Relaxed structures: Cd3ZnS2Se2

In Cd3ZnS2Se2, every Cd atom was replaced by Mg, Hg or Pb. Each began in the structure of Cd3ZnS2Se2, and the atoms and the lattice relaxed within its symmetry.

Cd3ZnS2Se2 (P3m1), relaxed in LAK (VASP):
{"group": "P3m1", "cell": {"a": 4.214, "c": 13.963}, "sites": [["Cd", "1a", 0, 0, 0.249], ["Cd", "1a", 0, 0, 0.7648], ["Cd", "1b", "1/3", "2/3", 0.4964], ["S", "1a", 0, 0, 0.4335], ["S", "1a", 0, 0, 0.9499], ["Se", "1b", "1/3", "2/3", 0.1736], ["Se", "1b", "1/3", "2/3", 0.689], ["Zn", "1b", "1/3", "2/3", 0.9957]]}

Cd3ZnS2Se2 (P3m1), relaxed in vdW-DF (SIESTA):
{"group": "P3m1", "cell": {"a": 4.236, "c": 14.063}, "sites": [["Cd", "1a", 0, 0, 0.2501], ["Cd", "1a", 0, 0, 0.7655], ["Cd", "1b", "1/3", "2/3", 0.4957], ["S", "1a", 0, 0, 0.4337], ["S", "1a", 0, 0, 0.9497], ["Se", "1b", "1/3", "2/3", 0.1742], ["Se", "1b", "1/3", "2/3", 0.6886], ["Zn", "1b", "1/3", "2/3", 0.9947]]}

Mg3ZnS2Se2 (P3m1), relaxed in r2SCAN (VASP):
{"group": "P3m1", "cell": {"a": 4.051, "c": 13.241}, "sites": [["Mg", "1a", 0, 0, 0.2515], ["Mg", "1a", 0, 0, 0.7596], ["Mg", "1b", "1/3", "2/3", 0.4943], ["S", "1a", 0, 0, 0.4362], ["S", "1a", 0, 0, 0.945], ["Se", "1b", "1/3", "2/3", 0.1813], ["Se", "1b", "1/3", "2/3", 0.6882], ["Zn", "1b", "1/3", "2/3", 0.9958]]}

Mg3ZnS2Se2 (P3m1), relaxed in LAK (VASP):
{"group": "P3m1", "cell": {"a": 4.075, "c": 13.312}, "sites": [["Mg", "1a", 0, 0, 0.2525], ["Mg", "1a", 0, 0, 0.7585], ["Mg", "1b", "1/3", "2/3", 0.4939], ["S", "1a", 0, 0, 0.4365], ["S", "1a", 0, 0, 0.9433], ["Se", "1b", "1/3", "2/3", 0.1831], ["Se", "1b", "1/3", "2/3", 0.6877], ["Zn", "1b", "1/3", "2/3", 0.9965]]}

Mg3ZnS2Se2 (P3m1), relaxed in vdW-DF (SIESTA):
{"group": "P3m1", "cell": {"a": 4.152, "c": 13.525}, "sites": [["Mg", "1a", 0, 0, 0.2514], ["Mg", "1a", 0, 0, 0.7593], ["Mg", "1b", "1/3", "2/3", 0.4945], ["S", "1a", 0, 0, 0.4365], ["S", "1a", 0, 0, 0.9444], ["Se", "1b", "1/3", "2/3", 0.1822], ["Se", "1b", "1/3", "2/3", 0.6889], ["Zn", "1b", "1/3", "2/3", 0.9948]]}

Hg3ZnS2Se2 (P3m1), relaxed in LAK (VASP):
{"group": "P3m1", "cell": {"a": 4.238, "c": 14.16}, "sites": [["Hg", "1a", 0, 0, 0.2492], ["Hg", "1a", 0, 0, 0.7678], ["Hg", "1b", "1/3", "2/3", 0.4978], ["S", "1a", 0, 0, 0.4316], ["S", "1a", 0, 0, 0.9513], ["Se", "1b", "1/3", "2/3", 0.1706], ["Se", "1b", "1/3", "2/3", 0.6885], ["Zn", "1b", "1/3", "2/3", 0.9952]]}

Hg3ZnS2Se2 (P3m1), relaxed in vdW-DF (SIESTA):
{"group": "P3m1", "cell": {"a": 4.275, "c": 14.013}, "sites": [["Hg", "1a", 0, 0, 0.2491], ["Hg", "1a", 0, 0, 0.7651], ["Hg", "1b", "1/3", "2/3", 0.4948], ["S", "1a", 0, 0, 0.4339], ["S", "1a", 0, 0, 0.9506], ["Se", "1b", "1/3", "2/3", 0.1749], ["Se", "1b", "1/3", "2/3", 0.6886], ["Zn", "1b", "1/3", "2/3", 0.995]]}

Pb3ZnS2Se2 (P3m1), unstable to distortion according to a learned potential, relaxed in r2SCAN (VASP):
{"group": "P3m1", "cell": {"a": 3.988, "c": 18.482}, "sites": [["Pb", "1a", 0, 0, 0.2324], ["Pb", "1a", 0, 0, 0.7809], ["Pb", "1b", "1/3", "2/3", 0.5004], ["S", "1a", 0, 0, 0.4226], ["S", "1a", 0, 0, 0.9758], ["Se", "1b", "1/3", "2/3", 0.1461], ["Se", "1b", "1/3", "2/3", 0.6938], ["Zn", "1b", "1/3", "2/3", 0.0001]]}

Pb3ZnS2Se2 (P3m1), unstable to distortion according to a learned potential, relaxed in LAK (VASP):
{"group": "P3m1", "cell": {"a": 4.085, "c": 18.414}, "sites": [["Pb", "1a", 0, 0, 0.2334], ["Pb", "1a", 0, 0, 0.7813], ["Pb", "1b", "1/3", "2/3", 0.501], ["S", "1a", 0, 0, 0.424], ["S", "1a", 0, 0, 0.974], ["Se", "1b", "1/3", "2/3", 0.147], ["Se", "1b", "1/3", "2/3", 0.6944], ["Zn", "1b", "1/3", "2/3", 0.997]]}

Pb3ZnS2Se2 (P3m1), unstable to distortion according to a learned potential, relaxed in vdW-DF (SIESTA) (doubtful: it relaxed to a cell whose proportions differ from the given one's by over 8%):
{"group": "P3m1", "cell": {"a": 4.196, "c": 17.834}, "sites": [["Pb", "1a", 0, 0, 0.2382], ["Pb", "1a", 0, 0, 0.7827], ["Pb", "1b", "1/3", "2/3", 0.5032], ["S", "1a", 0, 0, 0.4224], ["S", "1a", 0, 0, 0.9692], ["Se", "1b", "1/3", "2/3", 0.1482], ["Se", "1b", "1/3", "2/3", 0.6914], ["Zn", "1b", "1/3", "2/3", 0.9967]]}

Mg3ZnS2Se2 (P3m1), held on the lattice of Cd3ZnS2Se2, relaxed in r2SCAN (VASP):
{"group": "P3m1", "cell": {"a": 4.147, "c": 13.757}, "sites": [["Mg", "1a", 0, 0, 0.2512], ["Mg", "1a", 0, 0, 0.76], ["Mg", "1b", "1/3", "2/3", 0.4949], ["S", "1a", 0, 0, 0.435], ["S", "1a", 0, 0, 0.9442], ["Se", "1b", "1/3", "2/3", 0.1809], ["Se", "1b", "1/3", "2/3", 0.6885], ["Zn", "1b", "1/3", "2/3", 0.9972]]}

Mg3ZnS2Se2 (P3m1), held on the lattice of Cd3ZnS2Se2, relaxed in LAK (VASP):
{"group": "P3m1", "cell": {"a": 4.215, "c": 13.968}, "sites": [["Mg", "1a", 0, 0, 0.2518], ["Mg", "1a", 0, 0, 0.759], ["Mg", "1b", "1/3", "2/3", 0.4943], ["S", "1a", 0, 0, 0.4349], ["S", "1a", 0, 0, 0.9428], ["Se", "1b", "1/3", "2/3", 0.1827], ["Se", "1b", "1/3", "2/3", 0.6882], ["Zn", "1b", "1/3", "2/3", 0.9981]]}

Mg3ZnS2Se2 (P3m1), held on the lattice of Cd3ZnS2Se2, relaxed in vdW-DF (SIESTA):
{"group": "P3m1", "cell": {"a": 4.236, "c": 14.063}, "sites": [["Mg", "1a", 0, 0, 0.2513], ["Mg", "1a", 0, 0, 0.7598], ["Mg", "1b", "1/3", "2/3", 0.4955], ["S", "1a", 0, 0, 0.4354], ["S", "1a", 0, 0, 0.9435], ["Se", "1b", "1/3", "2/3", 0.1813], ["Se", "1b", "1/3", "2/3", 0.6891], ["Zn", "1b", "1/3", "2/3", 0.9961]]}
